Computed properties of In3O4 (Fd-3m)

In3O4 was built from Al3O4 (Cc; itself made from Fe3O4 by substitution) by replacing Al by In.

The DFT code relaxed the cell in PBE, with the DFT code's soft PAW datasets, plane waves to 420 eV, Gaussian smearing of 0.1 eV. A copy was also relaxed with the machine-learned potential MACE-MPA-0 and r2SCAN+rVV10.

Computing times, on virtual CPUs of a shared Intel Xeon (Granite Rapids) server
Method | k-points | One run
PBE | 8×8×8 | 3.9 min on 1 CPU
r2SCAN+rVV10 | 8×8×8 | 2.6 min on 2 CPUs
MACE-MPA-0 | n/a | under 1 s on 1 CPU
One run is the wall time to compute the 14-atom cell from scratch, at fixed geometry with those k-points, plus any analysis of its bands, orbitals and charges, which differs between methods.

The density of states is a broadened average over interpolated bands, and can be 20% or more from the value at the Fermi level itself.

The crystal is cubic (Fd-3m). Its primitive cell in fractional coordinates:
a, b, c = 6.637, 6.637, 6.637 Å; α, β, γ = 120°, 120°, 90°
O 0.7384 0.2617 0.4768
O 0.2617 0.7384 0.9768
O 0.2618 0.2851 0.5235
O 0.7384 0.2617 0.0235
O 0.7151 0.7384 0.9768
O 0.7384 0.7151 0.4768
O 0.2617 0.7384 0.5235
O 0.2851 0.2618 0.0235
In 0.8751 0.1251 0.7501
In 0.5001 0.5001 0.5001
In 0.5001 0.0001 0.0001
In 0.1251 0.8751 0.2501
In 0.0001 0.5001 0.5001
In 0.5001 0.5001 0.0001

Property | PBE | MACE-MPA-0 | r2SCAN+rVV10
Formation energy (eV/atom) | −1.405 | −1.578 | −1.701
Volume per atom (Å³) | 14.77 | 14.90 | 14.07
Bulk modulus (GPa) | 121 | 110 | n/a
Density of states within 0.4 eV of E_F (states/eV per atom) | 0.19 | n/a | 0.17
Shear modulus (GPa) | 36 | 33 | n/a
Debye temperature from elasticity (K) | 319 | 308 | n/a
Highest phonon at Γ (cm⁻¹) | 436 | 440 | n/a

It has no band gap in PBE, and the states at the Fermi level are mainly In s and O p.

At 0 K, PBE finds no imaginary vibration at the zone centre.